Relaxed structures: LaCO

In LaCO, one C atom in 8 was replaced by B, N or As. All runs used one cell of 24 atoms, in which the atoms and the lattice relaxed.

B substituting for C in LaCO (C2/m), 1 in 8, spin-polarized, relaxed in PBEsol (VASP):
24
Lattice="0 -7.9689 0 -7.0035 3.9844 0.026 0.6991 -3.9844 -7.2249" pbc="T T T"
C 0.19 -7.969 -6.661
C -3.15 -5.972 -6.692
C 0.371 -3.984 -6.7
C -3.15 -1.997 -6.692
La -0.796 -9.962 -5.131
La -4.302 -7.969 -5.101
La -0.796 -5.976 -5.131
La -4.296 -3.984 -5.125
O -2.012 -7.969 -4.463
O -5.488 -5.972 -4.468
O -1.992 -3.984 -4.486
O -5.488 -1.997 -4.468
O -0.789 -5.97 -2.727
O -4.297 -3.984 -2.72
O -0.789 -1.999 -2.727
O -4.33 0 -2.71
La -1.99 -3.984 -2.075
La -5.486 -2.033 -2.117
La -2.006 0 -2.1
La -5.486 2.033 -2.117
C -3.179 -5.983 -0.534
C -6.662 -3.984 -0.516
C -3.179 -1.986 -0.534
B -6.55 0 -0.39

N substituting for C in LaCO (C2/m), 1 in 8, spin-polarized, relaxed in PBEsol (VASP):
24
Lattice="0 -7.902 0 -7.0383 3.951 0.0624 0.7394 -3.951 -7.1413" pbc="T T T"
C 0.358 -7.902 -6.742
C -3.179 -5.896 -6.616
C 0.348 -3.951 -6.642
C -3.179 -2.006 -6.616
La -0.808 -9.879 -5.051
La -0.808 -5.925 -5.051
La -4.31 -7.902 -5.039
La -4.319 -3.951 -5.049
O -2.001 -7.902 -4.425
O -5.525 -5.935 -4.404
O -1.992 -3.951 -4.416
O -5.525 -1.967 -4.404
O -0.777 -5.936 -2.666
O -4.311 -3.951 -2.661
O -0.777 -1.966 -2.666
O -4.308 0 -2.638
La -1.99 -3.951 -2.031
La -5.5 -1.98 -2.017
La -1.995 0 -2.027
La -5.5 1.98 -2.017
C -3.122 -5.888 -0.453
C -3.122 -2.014 -0.453
C -6.651 -3.951 -0.43
N -6.594 0 -0.429

As substituting for C in LaCO (C2/m), 1 in 8, spin-polarized, relaxed in PBEsol (VASP):
24
Lattice="0 -7.9452 0 -7.0585 3.9726 0.0332 0.7117 -3.9726 -7.3914" pbc="T T T"
C 0.402 -3.973 -6.87
C -0.222 -7.945 -6.824
C -3.132 -5.913 -6.838
C -3.132 -2.032 -6.838
La -0.81 -9.914 -5.207
La -4.328 -7.945 -5.229
La -0.81 -5.976 -5.207
La -4.201 -3.973 -5.165
O -5.513 -5.93 -4.593
O -5.513 -2.015 -4.593
O -2.075 -7.945 -4.506
O -1.955 -3.973 -4.539
O -0.778 -5.98 -2.797
O -4.269 -3.973 -2.803
O -0.778 -1.965 -2.797
O -4.374 0 -2.813
La -5.495 -5.895 -2.25
La -5.495 -2.05 -2.25
La -1.979 -3.973 -2.102
La -2.03 0 -2.149
C -3.238 -5.95 -0.554
C -3.238 -1.995 -0.554
C -6.711 -3.973 -0.524
As -6.487 0 -0.295
